Relaxed structures: La2AgAl7

One point defect at a time was put into La2AgAl7: La-on-Al antisite (site 2 of 5); Al vacancy (site 3 of 5). The perfect cell has 40 atoms. Its lattice was held, and the atoms relaxed.

La2AgAl7 (P-4m2), relaxed in BEEF-vdW (VASP):
{"group": "P-4m2", "cell": {"a": 4.381, "c": 11.103}, "sites": [["Ag", "1a", 0, 0, 0], ["Al", "1b", 0.5, 0.5, 0], ["Al", "1c", 0.5, 0.5, 0.5], ["Al", "1d", 0, 0, 0.5], ["Al", "2g", 0, 0.5, 0.6362], ["Al", "2g", 0, 0.5, 0.8658], ["La", "2g", 0, 0.5, 0.2538]]}

La2AgAl7 (P-4m2), relaxed in r2SCAN+D3(BJ)-ATM+SOC (our DFT code):
{"group": "P-4m2", "cell": {"a": 4.346, "c": 11.039}, "sites": [["Ag", "1a", 0, 0, 0], ["Al", "1b", 0.5, 0.5, 0], ["Al", "1c", 0.5, 0.5, 0.5], ["Al", "1d", 0, 0, 0.5], ["Al", "2g", 0, 0.5, 0.6369], ["Al", "2g", 0, 0.5, 0.8674], ["La", "2g", 0, 0.5, 0.2529]]}

A neutral La-on-Al antisite (site 2 of 5) in La2AgAl7 (P-4m2), 40-atom cell, relaxed in r2SCAN (our DFT code):
{"group": "I-4m2", "cell": {"a": 8.739, "c": 22.134}, "sites": [["Ag", "8g", 0.249, 0.249, 0.5], ["Al", "2a", 0, 0, 0], ["Al", "2b", 0, 0, 0.5], ["Al", "2d", 0, 0.5, 0.75], ["Al", "4e", 0, 0, 0.2544], ["Al", "4f", 0, 0.5, 0.0009], ["Al", "8h", 0.2447, 0.2553, 0.75], ["Al", "8i", 0, 0.2285, 0.1779], ["Al", "8i", 0, 0.2484, 0.0647], ["Al", "8i", 0, 0.251, 0.5653], ["Al", "8i", 0, 0.2545, 0.68], ["La", "2c", 0, 0.5, 0.25], ["La", "8i", 0, 0.2477, 0.3742], ["La", "8i", 0, 0.2533, 0.8782]]}

A neutral La-on-Al antisite (site 2 of 5) in La2AgAl7 (P-4m2), 40-atom cell, relaxed in PBEsol (our DFT code):
{"group": "I-4m2", "cell": {"a": 8.64, "c": 22.108}, "sites": [["Ag", "8g", 0.2491, 0.2491, 0.5], ["Al", "2a", 0, 0, 0], ["Al", "2b", 0, 0, 0.5], ["Al", "2d", 0, 0.5, 0.75], ["Al", "4e", 0, 0, 0.2551], ["Al", "4f", 0, 0.5, 0.0009], ["Al", "8h", 0.245, 0.255, 0.75], ["Al", "8i", 0, 0.2282, 0.1775], ["Al", "8i", 0, 0.2487, 0.065], ["Al", "8i", 0, 0.2507, 0.5655], ["Al", "8i", 0, 0.2551, 0.6791], ["La", "2c", 0, 0.5, 0.25], ["La", "8i", 0, 0.2483, 0.3739], ["La", "8i", 0, 0.2537, 0.8782]]}

A neutral La-on-Al antisite (site 2 of 5) in La2AgAl7 (P-4m2), 40-atom cell, relaxed in BEEF-vdW (VASP):
{"group": "I-4m2", "cell": {"a": 8.762, "c": 22.207}, "sites": [["Ag", "8g", 0.2491, 0.2491, 0.5], ["Al", "2a", 0, 0, 0], ["Al", "2b", 0, 0, 0.5], ["Al", "2d", 0, 0.5, 0.75], ["Al", "4e", 0, 0, 0.2548], ["Al", "4f", 0, 0.5, 0.0008], ["Al", "8h", 0.2452, 0.2548, 0.75], ["Al", "8i", 0, 0.2278, 0.1781], ["Al", "8i", 0, 0.2485, 0.0655], ["Al", "8i", 0, 0.2509, 0.5662], ["Al", "8i", 0, 0.2546, 0.6803], ["La", "2c", 0, 0.5, 0.25], ["La", "8i", 0, 0.2476, 0.3738], ["La", "8i", 0, 0.2537, 0.8773]]}

A neutral La-on-Al antisite (site 2 of 5) in La2AgAl7 (P-4m2), 40-atom cell, relaxed in r2SCAN+D3(BJ)-ATM+SOC (our DFT code):
{"group": "I-4m2", "cell": {"a": 8.692, "c": 22.077}, "sites": [["Ag", "8g", 0.249, 0.249, 0.5], ["Al", "2a", 0, 0, 0], ["Al", "2b", 0, 0, 0.5], ["Al", "2d", 0, 0.5, 0.75], ["Al", "4e", 0, 0, 0.2546], ["Al", "4f", 0, 0.5, 0.0009], ["Al", "8h", 0.2445, 0.2555, 0.75], ["Al", "8i", 0, 0.2283, 0.1779], ["Al", "8i", 0, 0.2485, 0.0649], ["Al", "8i", 0, 0.2509, 0.5654], ["Al", "8i", 0, 0.2547, 0.6798], ["La", "2c", 0, 0.5, 0.25], ["La", "8i", 0, 0.2479, 0.3741], ["La", "8i", 0, 0.2534, 0.8782]]}

A neutral Al vacancy (site 3 of 5) in La2AgAl7 (P-4m2), 40-atom cell, relaxed in r2SCAN (our DFT code):
{"group": "I-4m2", "cell": {"a": 8.739, "c": 22.134}, "sites": [["Ag", "2c", 0, 0.5, 0.25], ["Ag", "2d", 0, 0.5, 0.75], ["Ag", "4e", 0, 0, 0.2479], ["Al", "2b", 0, 0, 0.5], ["Al", "4f", 0, 0.5, 0.0028], ["Al", "8g", 0.2463, 0.2463, 0.5], ["Al", "8h", 0.2459, 0.2541, 0.25], ["Al", "8i", 0, 0.2253, 0.0623], ["Al", "8i", 0, 0.2477, 0.6852], ["Al", "8i", 0, 0.2501, 0.5694], ["Al", "8i", 0, 0.2508, 0.18], ["La", "8i", 0, 0.2522, 0.3768], ["La", "8i", 0, 0.2544, 0.8764]]}

A neutral Al vacancy (site 3 of 5) in La2AgAl7 (P-4m2), 40-atom cell, relaxed in PBEsol (our DFT code):
{"group": "I-4m2", "cell": {"a": 8.64, "c": 22.108}, "sites": [["Ag", "2a", 0, 0, 0], ["Ag", "2b", 0, 0, 0.5], ["Ag", "4f", 0, 0.5, 0.5034], ["Al", "2c", 0, 0.5, 0.25], ["Al", "4e", 0, 0, 0.2461], ["Al", "8g", 0.2426, 0.2426, 0], ["Al", "8h", 0.2433, 0.2567, 0.25], ["Al", "8i", 0, 0.2491, 0.3209], ["Al", "8i", 0, 0.2491, 0.9273], ["Al", "8i", 0, 0.2536, 0.436], ["Al", "8i", 0, 0.2897, 0.8093], ["La", "8i", 0, 0.2436, 0.6255], ["La", "8i", 0, 0.2481, 0.1273]]}

A neutral Al vacancy (site 3 of 5) in La2AgAl7 (P-4m2), 40-atom cell, relaxed in BEEF-vdW (VASP):
{"group": "I-4m2", "cell": {"a": 8.762, "c": 22.207}, "sites": [["Ag", "2c", 0, 0.5, 0.25], ["Ag", "2d", 0, 0.5, 0.75], ["Ag", "4e", 0, 0, 0.2472], ["Al", "2b", 0, 0, 0.5], ["Al", "4f", 0, 0.5, 0.0035], ["Al", "8g", 0.245, 0.245, 0.5], ["Al", "8h", 0.2449, 0.2551, 0.25], ["Al", "8i", 0, 0.2178, 0.0602], ["Al", "8i", 0, 0.2469, 0.6846], ["Al", "8i", 0, 0.2506, 0.5694], ["Al", "8i", 0, 0.2512, 0.178], ["La", "8i", 0, 0.2522, 0.3774], ["La", "8i", 0, 0.2556, 0.8767]]}

A neutral Al vacancy (site 3 of 5) in La2AgAl7 (P-4m2), 40-atom cell, relaxed in r2SCAN+D3(BJ)-ATM+SOC (our DFT code):
{"group": "I-4m2", "cell": {"a": 8.692, "c": 22.077}, "sites": [["Ag", "2c", 0, 0.5, 0.25], ["Ag", "2d", 0, 0.5, 0.75], ["Ag", "4e", 0, 0, 0.2478], ["Al", "2b", 0, 0, 0.5], ["Al", "4f", 0, 0.5, 0.0029], ["Al", "8g", 0.2459, 0.2459, 0.5], ["Al", "8h", 0.2455, 0.2545, 0.25], ["Al", "8i", 0, 0.2235, 0.0619], ["Al", "8i", 0, 0.2475, 0.6852], ["Al", "8i", 0, 0.2502, 0.5696], ["Al", "8i", 0, 0.2508, 0.1796], ["La", "8i", 0, 0.2523, 0.3769], ["La", "8i", 0, 0.2546, 0.8762]]}
